Relaxed structures: CdSnO3

The amount of N in CdSnO3 was varied, by putting it in place of one O atom (next to 3 Cd and 1 Sn) in cells of 30, 20 and 10 atoms. In each cell the atoms and the lattice relaxed.

N substituting for O (next to 3 Cd and 1 Sn) in CdSnO3 (C2/m), 5.56% N, spin-polarized, relaxed in PBEsol (VASP):
30
Lattice="-1.6974 0 7.2133 -5.9791 -4.877 0.3864 5.9791 -4.877 -0.3864" pbc="T T T"
O 2.364 -6.45 0.714
O 2.388 -3.251 0.715
Sn 3.871 -4.878 0.949
O -3.615 -4.93 1.101
Sn -2.108 -6.502 1.336
Sn -2.094 -3.251 1.349
O -0.853 -8.128 1.42
O -0.833 -4.889 1.359
O -0.833 -1.613 1.359
Cd 1.04 -4.896 2.43
Cd 1.04 -1.607 2.43
Cd 1.011 -8.128 2.455
O 3.3 -4.919 2.885
O -2.679 -6.461 3.271
N -2.773 -3.251 3.284
O 1.021 -3.251 3.918
O 0.978 -6.487 3.971
O -5.001 -4.893 4.357
Cd -2.713 -8.128 4.735
Cd -2.756 -4.861 4.822
Cd -2.756 -1.642 4.822
O -0.857 -8.128 5.833
O -0.843 -4.857 5.818
Sn 0.444 -3.251 5.841
O -0.843 -1.645 5.818
Sn 0.396 -6.495 5.88
O 1.943 -4.87 6.082
Sn -5.584 -4.885 6.266
O -4.036 -6.509 6.469
O -4.081 -3.251 6.511

N substituting for O (next to 3 Cd and 1 Sn) in CdSnO3 (C2/m), 8.33% N, spin-polarized, relaxed in PBEsol (VASP):
20
Lattice="-6.133 -1.9951 0.4408 0.3722 6.5238 -0.3035 1.6921 0.4407 -7.1677" pbc="T T T"
O -1.653 5.173 -6.32
O -1.816 1.989 -6.16
Sn -0.227 3.517 -5.995
O 1.098 5.084 -6.015
O 0.933 1.812 -5.907
Sn -0.436 0.27 -5.824
Cd -3.11 3.055 -4.526
Cd -3.317 -0.25 -4.372
O -0.798 3.505 -4.067
N -1.042 0.23 -3.852
O -3.154 4.731 -3.116
O -3.302 1.472 -3.01
Cd -0.78 5.173 -2.638
Cd -0.863 1.931 -2.522
O -4.984 3.143 -1.153
Sn -3.665 4.717 -1.196
Sn -3.793 1.462 -1.063
O -5.146 -0.067 -0.939
O -2.207 3.003 -0.914
O -2.426 -0.254 -0.716

N substituting for O (next to 3 Cd and 1 Sn) in CdSnO3 (C2/m), 16.7% N, spin-polarized, relaxed in PBEsol (VASP):
10
Lattice="0 -3.2558 0 -6.0137 1.6279 0.3529 1.6747 0 -7.0999" pbc="T T T"
O -1.936 -1.628 -6.015
O 0.87 -1.628 -5.795
Sn -0.394 0 -5.792
Cd -3.258 0 -4.387
N -1.029 0 -3.825
O -3.429 -1.628 -2.901
Cd -1.062 -1.628 -2.353
Sn -3.924 -1.628 -0.965
O -5.164 0 -0.941
O -2.369 0 -0.76
